La3LuCu4Sn2 (Amm2)

This crystal was built from La2Ni2Sn (P4/mbm) by replacing 25% of the La by Lu in an ordered pattern, then replacing Ni by Cu.

VASP relaxed the cell in PBEsol, with PBE PAW potentials (Cu, Sn_d, La, Lu), a 500 eV cutoff, Gaussian smearing of 0.1 eV. A copy was also relaxed with the machine-learned potential PET-OMat-S.

Computing times, on virtual CPUs of a shared Intel Xeon server
Method | k-points | One run
PBEsol (VASP) | 4×4×8 | 2.7 min on 6 CPUs
PET-OMat-S | n/a | under 1 s on 1 CPU
One run is the wall time to compute the 10-atom cell from scratch, at fixed geometry with those k-points, plus any analysis of its bands, orbitals and charges, which differs between methods.

The density of states is a broadened average over interpolated bands, and can be 20% or more from the value at the Fermi level itself.

The crystal is orthorhombic, Amm2 (No. 38), with a = 3.958 Å, b = 10.545 Å, c = 10.613 Å. Its sites are Cu 2b (1/2, 0, 0.8711), 2b (1/2, 0, 0.1128), 4e (1/2, 0.3850, 0.0122); Sn 4e (1/2, 0.2580, 0.2470); Lu 2a (0, 0, 0.6775); La 2a (0, 0, 0.3245), 4d (0, 0.3217, 0.4978).

Property | PBEsol | PET-OMat-S
Formation energy (eV/atom) | −0.422 | −0.429
Volume per atom (Å³) | 22.15 | 23.22
Bulk modulus (GPa) | n/a | 61
Density of states at E_F (states/eV per atom) | 0.61 | n/a

It has no band gap in PBEsol.

At 0 K, PET-OMat-S finds no imaginary vibration in a supercell of 20 atoms.